Relaxed structures: KYSiSe2S2

In KYSiSe2S2, every Y atom was replaced by Sc or La. Each began in the structure of KYSiSe2S2, and the atoms and the lattice relaxed within its symmetry.

KScSiSe2S2 (P21), relaxed in PBEsol (VASP):
{"group": "P2_1", "cell": {"a": 6.221, "b": 6.565, "c": 8.827, "beta": 110.34}, "sites": [["K", "2a", 0.1946, 0.0104, 0.4368], ["S", "2a", 0.1157, 0.0828, 0.0672], ["S", "2a", 0.3497, 0.245, 0.801], ["Sc", "2a", 0.3113, 0.471, 0.045], ["Se", "2a", 0.2363, 0.5171, 0.3364], ["Se", "2a", 0.3117, 0.7318, 0.7976], ["Si", "2a", 0.1279, 0.0178, 0.8355]]}

KScSiSe2S2 (P21), relaxed in r2SCAN (VASP):
{"group": "P2_1", "cell": {"a": 6.306, "b": 6.668, "c": 8.841, "beta": 109.87}, "sites": [["K", "2a", 0.2434, 0.9918, 0.4366], ["S", "2a", 0.0508, 0.4267, 0.9334], ["S", "2a", 0.4669, 0.7551, 0.8001], ["Sc", "2a", 0.2671, 0.0259, 0.9536], ["Se", "2a", 0.0912, 0.483, 0.3347], ["Se", "2a", 0.4947, 0.2605, 0.7993], ["Si", "2a", 0.2853, 0.4811, 0.1644]]}

KLaSiSe2S2 (P21), relaxed in PBEsol (VASP):
{"group": "P2_1", "cell": {"a": 6.641, "b": 6.771, "c": 8.962, "beta": 109.58}, "sites": [["K", "2a", 0.2344, 0.9876, 0.4339], ["La", "2a", 0.2642, 0.0218, 0.9485], ["S", "2a", 0.0925, 0.4437, 0.9408], ["S", "2a", 0.4701, 0.753, 0.7787], ["Se", "2a", 0.1116, 0.4766, 0.3508], ["Se", "2a", 0.4969, 0.7614, 0.2251], ["Si", "2a", 0.2959, 0.48, 0.1806]]}

KLaSiSe2S2 (P21), relaxed in r2SCAN (VASP):
{"group": "P2_1", "cell": {"a": 6.75, "b": 6.878, "c": 8.966, "beta": 108.75}, "sites": [["K", "2a", 0.2325, 0.9903, 0.4339], ["La", "2a", 0.2648, 0.0213, 0.9481], ["S", "2a", 0.0944, 0.4447, 0.9433], ["S", "2a", 0.4815, 0.7557, 0.7778], ["Se", "2a", 0.1047, 0.4774, 0.349], ["Se", "2a", 0.4879, 0.7555, 0.2231], ["Si", "2a", 0.2906, 0.4792, 0.1809]]}

KScSiSe2S2 (P21), held on the lattice of KYSiSe2S2, relaxed in HSE06 (VASP):
{"group": "P2_1", "cell": {"a": 6.54, "b": 6.765, "c": 8.994, "beta": 109.39}, "sites": [["K", "2a", 0.234, 0.9957, 0.4326], ["S", "2a", 0.0485, 0.4173, 0.9346], ["S", "2a", 0.4863, 0.7577, 0.8014], ["Sc", "2a", 0.2652, 0.0312, 0.958], ["Se", "2a", 0.0766, 0.4875, 0.3203], ["Se", "2a", 0.4901, 0.754, 0.1876], ["Si", "2a", 0.2751, 0.4806, 0.1578]]}

KScSiSe2S2 (P21), held on the lattice of KYSiSe2S2, relaxed in PBEsol (VASP):
{"group": "P2_1", "cell": {"a": 6.446, "b": 6.687, "c": 8.878, "beta": 110.18}, "sites": [["K", "2a", 0.24, 0.9932, 0.4358], ["S", "2a", 0.0462, 0.4123, 0.9325], ["S", "2a", 0.4689, 0.7595, 0.8018], ["Sc", "2a", 0.2658, 0.0298, 0.9557], ["Se", "2a", 0.0871, 0.4851, 0.3284], ["Se", "2a", 0.4996, 0.7621, 0.1943], ["Si", "2a", 0.282, 0.482, 0.1599]]}

KScSiSe2S2 (P21), held on the lattice of KYSiSe2S2, relaxed in r2SCAN (VASP):
{"group": "P2_1", "cell": {"a": 6.538, "b": 6.779, "c": 8.882, "beta": 109.35}, "sites": [["K", "2a", 0.2415, 0.9952, 0.4359], ["S", "2a", 0.0478, 0.4237, 0.9324], ["S", "2a", 0.4859, 0.7574, 0.8001], ["Sc", "2a", 0.2664, 0.0276, 0.9558], ["Se", "2a", 0.0783, 0.4854, 0.3261], ["Se", "2a", 0.4916, 0.7541, 0.1923], ["Si", "2a", 0.2748, 0.4805, 0.1597]]}
